Relaxed structures: MgHg3ZnTe5

Hydrostatic pressure was applied to MgHg3ZnTe5. The atoms and the lattice relaxed at each pressure.

MgHg3ZnTe5 (R3m), relaxed in r2SCAN:
{"group": "R3m", "cell": {"a": 4.565, "c": 56.098}, "sites": [["Hg", "3a", 0, 0, 0.0009], ["Hg", "3a", 0, 0, 0.1972], ["Hg", "3a", 0, 0, 0.5992], ["Mg", "3a", 0, 0, 0.4024], ["Te", "3a", 0, 0, 0.1466], ["Te", "3a", 0, 0, 0.3525], ["Te", "3a", 0, 0, 0.5488], ["Te", "3a", 0, 0, 0.7521], ["Te", "3a", 0, 0, 0.9506], ["Zn", "3a", 0, 0, 0.7996]]}

MgHg3ZnTe5 (R3m), relaxed in r2SCAN+D3(BJ)-ATM:
{"group": "R3m", "cell": {"a": 4.542, "c": 55.85}, "sites": [["Hg", "3a", 0, 0, 0.0009], ["Hg", "3a", 0, 0, 0.1971], ["Hg", "3a", 0, 0, 0.5992], ["Mg", "3a", 0, 0, 0.4024], ["Te", "3a", 0, 0, 0.1465], ["Te", "3a", 0, 0, 0.3526], ["Te", "3a", 0, 0, 0.5488], ["Te", "3a", 0, 0, 0.7521], ["Te", "3a", 0, 0, 0.9506], ["Zn", "3a", 0, 0, 0.7997]]}

MgHg3ZnTe5 (R3m), relaxed in HISS:
{"group": "R3m", "cell": {"a": 4.54, "c": 55.73}, "sites": [["Hg", "3a", 0, 0, 0.4007], ["Hg", "3a", 0, 0, 0.8024], ["Hg", "3a", 0, 0, 0.9993], ["Mg", "3a", 0, 0, 0.5979], ["Te", "3a", 0, 0, 0.0496], ["Te", "3a", 0, 0, 0.2479], ["Te", "3a", 0, 0, 0.4511], ["Te", "3a", 0, 0, 0.648], ["Te", "3a", 0, 0, 0.8529], ["Zn", "3a", 0, 0, 0.2002]]}

MgHg3ZnTe5 (R3m), at 1.5 GPa, relaxed in r2SCAN:
{"group": "R3m", "cell": {"a": 4.512, "c": 55.529}, "sites": [["Hg", "3a", 0, 0, 0.0009], ["Hg", "3a", 0, 0, 0.197], ["Hg", "3a", 0, 0, 0.5991], ["Mg", "3a", 0, 0, 0.4025], ["Te", "3a", 0, 0, 0.1465], ["Te", "3a", 0, 0, 0.3527], ["Te", "3a", 0, 0, 0.5488], ["Te", "3a", 0, 0, 0.7522], ["Te", "3a", 0, 0, 0.9507], ["Zn", "3a", 0, 0, 0.7997]]}

MgHg3ZnTe5 (R3m), at 1.5 GPa, relaxed in PBEsol:
{"group": "R3m", "cell": {"a": 4.478, "c": 55.06}, "sites": [["Hg", "3a", 0, 0, 0.0008], ["Hg", "3a", 0, 0, 0.1971], ["Hg", "3a", 0, 0, 0.5991], ["Mg", "3a", 0, 0, 0.4024], ["Te", "3a", 0, 0, 0.1466], ["Te", "3a", 0, 0, 0.3524], ["Te", "3a", 0, 0, 0.5487], ["Te", "3a", 0, 0, 0.7524], ["Te", "3a", 0, 0, 0.9506], ["Zn", "3a", 0, 0, 0.8]]}

MgHg3ZnTe5 (R3m), at 1.5 GPa, relaxed in r2SCAN+D3(BJ)-ATM:
{"group": "R3m", "cell": {"a": 4.491, "c": 55.309}, "sites": [["Hg", "3a", 0, 0, 0.4009], ["Hg", "3a", 0, 0, 0.8031], ["Hg", "3a", 0, 0, 0.9991], ["Mg", "3a", 0, 0, 0.5975], ["Te", "3a", 0, 0, 0.0493], ["Te", "3a", 0, 0, 0.2478], ["Te", "3a", 0, 0, 0.4512], ["Te", "3a", 0, 0, 0.6472], ["Te", "3a", 0, 0, 0.8536], ["Zn", "3a", 0, 0, 0.2003]]}

MgHg3ZnTe5 (R3m), at 1.5 GPa, relaxed in HISS:
{"group": "R3m", "cell": {"a": 4.492, "c": 55.179}, "sites": [["Hg", "3a", 0, 0, 0.4008], ["Hg", "3a", 0, 0, 0.8026], ["Hg", "3a", 0, 0, 0.9992], ["Mg", "3a", 0, 0, 0.5978], ["Te", "3a", 0, 0, 0.0495], ["Te", "3a", 0, 0, 0.2479], ["Te", "3a", 0, 0, 0.4512], ["Te", "3a", 0, 0, 0.6478], ["Te", "3a", 0, 0, 0.8531], ["Zn", "3a", 0, 0, 0.2001]]}

MgHg3ZnTe5 (R3m), at 3 GPa, relaxed in r2SCAN:
{"group": "R3m", "cell": {"a": 4.465, "c": 55.049}, "sites": [["Hg", "3a", 0, 0, 0.0009], ["Hg", "3a", 0, 0, 0.1968], ["Hg", "3a", 0, 0, 0.599], ["Mg", "3a", 0, 0, 0.4025], ["Te", "3a", 0, 0, 0.1463], ["Te", "3a", 0, 0, 0.3529], ["Te", "3a", 0, 0, 0.5487], ["Te", "3a", 0, 0, 0.7522], ["Te", "3a", 0, 0, 0.9508], ["Zn", "3a", 0, 0, 0.7997]]}

MgHg3ZnTe5 (R3m), at 3 GPa, relaxed in PBEsol:
{"group": "R3m", "cell": {"a": 4.433, "c": 54.586}, "sites": [["Hg", "3a", 0, 0, 0.401], ["Hg", "3a", 0, 0, 0.8031], ["Hg", "3a", 0, 0, 0.9992], ["Mg", "3a", 0, 0, 0.5976], ["Te", "3a", 0, 0, 0.0494], ["Te", "3a", 0, 0, 0.2476], ["Te", "3a", 0, 0, 0.4513], ["Te", "3a", 0, 0, 0.6474], ["Te", "3a", 0, 0, 0.8536], ["Zn", "3a", 0, 0, 0.2]]}

MgHg3ZnTe5 (R3m), at 3 GPa, relaxed in r2SCAN+D3(BJ)-ATM:
{"group": "R3m", "cell": {"a": 4.446, "c": 54.853}, "sites": [["Hg", "3a", 0, 0, 0.401], ["Hg", "3a", 0, 0, 0.8033], ["Hg", "3a", 0, 0, 0.9991], ["Mg", "3a", 0, 0, 0.5974], ["Te", "3a", 0, 0, 0.0492], ["Te", "3a", 0, 0, 0.2478], ["Te", "3a", 0, 0, 0.4513], ["Te", "3a", 0, 0, 0.647], ["Te", "3a", 0, 0, 0.8537], ["Zn", "3a", 0, 0, 0.2002]]}

MgHg3ZnTe5 (R3m), at 3 GPa, relaxed in HISS:
{"group": "R3m", "cell": {"a": 4.45, "c": 54.71}, "sites": [["Hg", "3a", 0, 0, 0.4008], ["Hg", "3a", 0, 0, 0.8028], ["Hg", "3a", 0, 0, 0.9992], ["Mg", "3a", 0, 0, 0.5977], ["Te", "3a", 0, 0, 0.0495], ["Te", "3a", 0, 0, 0.2479], ["Te", "3a", 0, 0, 0.4512], ["Te", "3a", 0, 0, 0.6476], ["Te", "3a", 0, 0, 0.8533], ["Zn", "3a", 0, 0, 0.2001]]}

MgHg3ZnTe5 (R3m), at 4.5 GPa, relaxed in r2SCAN:
{"group": "R3m", "cell": {"a": 4.424, "c": 54.637}, "sites": [["Hg", "3a", 0, 0, 0.4011], ["Hg", "3a", 0, 0, 0.8034], ["Hg", "3a", 0, 0, 0.999], ["Mg", "3a", 0, 0, 0.5974], ["Te", "3a", 0, 0, 0.0491], ["Te", "3a", 0, 0, 0.2478], ["Te", "3a", 0, 0, 0.4513], ["Te", "3a", 0, 0, 0.6469], ["Te", "3a", 0, 0, 0.8538], ["Zn", "3a", 0, 0, 0.2002]]}

MgHg3ZnTe5 (R3m), at 4.5 GPa, relaxed in PBEsol:
{"group": "R3m", "cell": {"a": 4.393, "c": 54.173}, "sites": [["Hg", "3a", 0, 0, 0.0009], ["Hg", "3a", 0, 0, 0.1967], ["Hg", "3a", 0, 0, 0.5989], ["Mg", "3a", 0, 0, 0.4025], ["Te", "3a", 0, 0, 0.1462], ["Te", "3a", 0, 0, 0.3528], ["Te", "3a", 0, 0, 0.5487], ["Te", "3a", 0, 0, 0.7524], ["Te", "3a", 0, 0, 0.9507], ["Zn", "3a", 0, 0, 0.8001]]}

MgHg3ZnTe5 (R3m), at 4.5 GPa, relaxed in r2SCAN+D3(BJ)-ATM:
{"group": "R3m", "cell": {"a": 4.406, "c": 54.461}, "sites": [["Hg", "3a", 0, 0, 0.4011], ["Hg", "3a", 0, 0, 0.8035], ["Hg", "3a", 0, 0, 0.999], ["Mg", "3a", 0, 0, 0.5974], ["Te", "3a", 0, 0, 0.0491], ["Te", "3a", 0, 0, 0.2478], ["Te", "3a", 0, 0, 0.4513], ["Te", "3a", 0, 0, 0.6468], ["Te", "3a", 0, 0, 0.8539], ["Zn", "3a", 0, 0, 0.2002]]}

MgHg3ZnTe5 (R3m), at 4.5 GPa, relaxed in HISS:
{"group": "R3m", "cell": {"a": 4.412, "c": 54.301}, "sites": [["Hg", "3a", 0, 0, 0.4009], ["Hg", "3a", 0, 0, 0.8029], ["Hg", "3a", 0, 0, 0.9992], ["Mg", "3a", 0, 0, 0.5977], ["Te", "3a", 0, 0, 0.0494], ["Te", "3a", 0, 0, 0.2479], ["Te", "3a", 0, 0, 0.4512], ["Te", "3a", 0, 0, 0.6474], ["Te", "3a", 0, 0, 0.8534], ["Zn", "3a", 0, 0, 0.2]]}

MgHg3ZnTe5 (R3m), at 6 GPa, relaxed in r2SCAN:
{"group": "R3m", "cell": {"a": 4.387, "c": 54.284}, "sites": [["Hg", "3a", 0, 0, 0.4011], ["Hg", "3a", 0, 0, 0.8036], ["Hg", "3a", 0, 0, 0.999], ["Mg", "3a", 0, 0, 0.5973], ["Te", "3a", 0, 0, 0.0491], ["Te", "3a", 0, 0, 0.2477], ["Te", "3a", 0, 0, 0.4513], ["Te", "3a", 0, 0, 0.6467], ["Te", "3a", 0, 0, 0.8539], ["Zn", "3a", 0, 0, 0.2002]]}

MgHg3ZnTe5 (R3m), at 6 GPa, relaxed in PBEsol:
{"group": "R3m", "cell": {"a": 4.357, "c": 53.823}, "sites": [["Hg", "3a", 0, 0, 0.4011], ["Hg", "3a", 0, 0, 0.8035], ["Hg", "3a", 0, 0, 0.9991], ["Mg", "3a", 0, 0, 0.5974], ["Te", "3a", 0, 0, 0.0492], ["Te", "3a", 0, 0, 0.2475], ["Te", "3a", 0, 0, 0.4513], ["Te", "3a", 0, 0, 0.6469], ["Te", "3a", 0, 0, 0.8539], ["Zn", "3a", 0, 0, 0.1999]]}

MgHg3ZnTe5 (R3m), at 6 GPa, relaxed in r2SCAN+D3(BJ)-ATM:
{"group": "R3m", "cell": {"a": 4.369, "c": 54.126}, "sites": [["Hg", "3a", 0, 0, 0.4012], ["Hg", "3a", 0, 0, 0.8037], ["Hg", "3a", 0, 0, 0.999], ["Mg", "3a", 0, 0, 0.5973], ["Te", "3a", 0, 0, 0.049], ["Te", "3a", 0, 0, 0.2477], ["Te", "3a", 0, 0, 0.4513], ["Te", "3a", 0, 0, 0.6466], ["Te", "3a", 0, 0, 0.854], ["Zn", "3a", 0, 0, 0.2002]]}

MgHg3ZnTe5 (R3m), at 6 GPa, relaxed in HISS:
{"group": "R3m", "cell": {"a": 4.378, "c": 53.942}, "sites": [["Hg", "3a", 0, 0, 0.4009], ["Hg", "3a", 0, 0, 0.8031], ["Hg", "3a", 0, 0, 0.9991], ["Mg", "3a", 0, 0, 0.5976], ["Te", "3a", 0, 0, 0.0493], ["Te", "3a", 0, 0, 0.2479], ["Te", "3a", 0, 0, 0.4512], ["Te", "3a", 0, 0, 0.6473], ["Te", "3a", 0, 0, 0.8535], ["Zn", "3a", 0, 0, 0.2]]}
